Crystal record: MgSc2MnO6 (R-3)

The starting structure is a calculated one from the Alexandria database (agm002299150).

How was it computed?
HSE06: hybrid DFT (our DFT code), gave the structure
r2SCAN: meta-GGA DFT (our DFT code), relaxed for itself
CHGNet 0.3.0: machine-learned potential, relaxed for itself

Computing times, on virtual CPUs of a shared Intel Xeon server
Method | k-points | One run
HSE06 (our DFT code) | 6×6×6 | 61 s on 6 CPUs
r2SCAN (our DFT code) | 6×6×6 | 51 s on 2 CPUs
r2SCAN+rVV10 (our DFT code) | 6×6×6 | 43 s on 1 CPU
HSEsol (our DFT code) | 4×4×4 | 45 s on 2 CPUs
CHGNet 0.3.0 | n/a | under 1 s on 1 CPU
PBEsol+DMFT (w2dynamics) | 8×8×8 | not given
One run is the wall time to compute the 10-atom cell from scratch, at fixed geometry with those k-points, plus any analysis of its bands, orbitals and charges, which differs between methods. DMFT's k-points and times are for primitive cells, which can have fewer atoms, and one run covers its bands and all the iterations of its loop.

The formation energy's elemental references include antiferromagnetic fcc Mn. Bulk MgSc2MnO6 was computed with parallel spins. At its relaxed geometry under PBEsol, the lower of two antiparallel starts ends within 15 meV per magnetic atom, so the true order is left open.

What does the calculation predict?
Method | Band gap (eV) | Formation energy (eV/atom) | Spin moment per atom (μB) | Volume per atom (Å³)
HSE06 | 4.12 | −2.870 | 0.30 | 10.53
r2SCAN | 2.87 | −3.078 | 0.30 | 10.53
CHGNet 0.3.0 | n/a | n/a | n/a | 11.03

PBEsol in our DFT code disagrees on the band gap, giving 1.69 eV. Local-orbital LDA in the program CP2K disagrees on the band gap, giving 1.78 eV. Dynamical mean-field theory (PBEsol+DMFT in w2dynamics; U = 6.8 eV and J = 0.76 eV on Mn d; a static U of 8 eV on O p) describes the paramagnet at 600 K. Such results depend on U and J, and a gap is typically 0.6 eV off. The paramagnet is an insulator, whose states are 79% Mn d just below the gap and 77% just above. It has a gap of about 2.0 eV and unscreened d moments of up to 2.9 μB.

What is known of its stability?
At 0 K, PBEsol in our DFT code finds no imaginary vibration at the zone centre.

Where are the atoms?
The crystal is trigonal (R-3). Its primitive cell in POSCAR format:
MgSc2MnO6
1.0
2.6293 1.518 4.3964
-2.6293 1.518 4.3964
0 -3.0361 4.3964
O Mg Sc Mn
6 1 2 1
Direct
0.71 0.1425 0.3847
0.29 0.8575 0.6153
0.1425 0.3847 0.71
0.8575 0.6153 0.29
0.3847 0.71 0.1425
0.6153 0.29 0.8575
0 0 0
0.7129 0.7129 0.7129
0.2871 0.2871 0.2871
0.5 0.5 0.5